Computed properties of La2NiLiGe4 (Amm2)

This crystal was built from La2NiCuGe4 (Amm2) by replacing Cu by Li.

PBEsol: plane-wave DFT (VASP), gave the structure
SevenNet-0: machine-learned potential, relaxed for itself

Computing times, on virtual CPUs of a shared Intel Xeon server
Method | k-points | One run
PBEsol (VASP) | 8×8×8 | 3.1 min on 8 CPUs
mBEEF (VASP) | 8×8×8 | 12 min on 8 CPUs
SevenNet-0 | n/a | under 1 s on 1 CPU
One run is the wall time to compute the 8-atom cell from scratch, at fixed geometry with those k-points, plus any analysis of its bands, orbitals and charges, which differs between methods.

The properties listed below are for a state with no moment on Ni. The density of states is a broadened average over interpolated bands, and can be 20% or more from the value at the Fermi level itself.

data_La2NiLiGe4
_symmetry_space_group_name_H-M 'Amm2'
_symmetry_Int_Tables_number 38
_cell_length_a 4.194
_cell_length_b 4.275
_cell_length_c 17.256
_cell_angle_alpha 90
_cell_angle_beta 90
_cell_angle_gamma 90
loop_
_atom_site_label
_atom_site_fract_x
_atom_site_fract_y
_atom_site_fract_z
Ni1 0 0 0.7913
Li1 0.5 0 0.4338
Ge1 0 0 0.3546
Ge2 0 0 0.6553
Ge3 0.5 0 0.5729
Ge4 0.5 0 0.8554
La1 0 0 0.9994
La2 0.5 0 0.2137

At 0 K, SevenNet-0 finds it unstable, with imaginary vibration at the zone centre (down to 55i cm⁻¹).

Formation energy (eV/atom): PBEsol gives −0.756, SevenNet-0 gives −0.734
Volume per atom (Å³): PBEsol gives 19.34, SevenNet-0 gives 20.20
Density of states at E_F (states/eV per atom): PBEsol gives 0.35

It has no band gap in PBEsol, and the states at the Fermi level are mainly Ni d, Ge p and La d.